Computed properties of Pb3HfZr2S9 (P3m1)

Pb3HfZr2S9 was derived from Pb3HfZr2O9 (P3m1; itself made from Pb3Zr2TiO9 by substitution) by replacing O by S.

r2SCAN: meta-GGA DFT (VASP), gave the structure
HSE06@PBE: hybrid DFT (GPAW), at the r2SCAN geometry

Computing times, on virtual CPUs of a shared Intel Xeon server
Method | k-points | One run
r2SCAN (VASP) | 4×4×3 | not given
r2SCAN+rVV10 (VASP) | 4×4×3 | not given
HSE06@PBE (GPAW) | 2×2×2 | 2.5 min on 6 CPUs
One run is the wall time to compute the 15-atom cell from scratch, at fixed geometry with those k-points, plus any analysis of its bands, orbitals and charges, which differs between methods.

A machine-learned potential finds that this structure, once disturbed, distorts and gains at least 25 meV per atom. Spin-orbit coupling is left out of the properties listed below, though the crystal holds Pb. The formation energy's elemental references include the S8 molecule.

The crystal is trigonal (P3m1). Its primitive cell in POSCAR format:
Pb3HfZr2S9
1.0
-7.0695 0 0
3.5347 -6.1224 0
0 0 8.9799
S Zr Hf Pb
9 2 1 3
Direct
0.5044 0.0087 0.4784
0.8386 0.6773 0.8137
0.1729 0.3458 0.1481
0.5044 0.4956 0.4784
0.8386 0.1614 0.8137
0.1729 0.8271 0.1481
0.9913 0.4956 0.4784
0.3227 0.1614 0.8137
0.6542 0.8271 0.1481
0.6667 0.3333 0.6692
0 0 0.0055
0.3333 0.6667 0.3362
0.3333 0.6667 0.9277
0.6667 0.3333 0.2611
0 0 0.5949

Method | Band gap (eV) | Formation energy (eV/atom) | Volume per atom (Å³)
r2SCAN | 1.06 | −1.244 | 25.91
HSE06@PBE | 1.75 | n/a | n/a

In r2SCAN the gap is indirect; the valence edge is mainly S p; the conduction edge is mainly Zr d. Local-orbital LDA in the program SIESTA disagrees on the band gap, giving 0.54 eV. PBEsol in the program VASP disagrees on the band gap, giving 0.57 eV.

At 0 K, the machine-learned potential MACE-MPA-0 finds it unstable, with imaginary vibration at the zone centre (down to 74i cm⁻¹).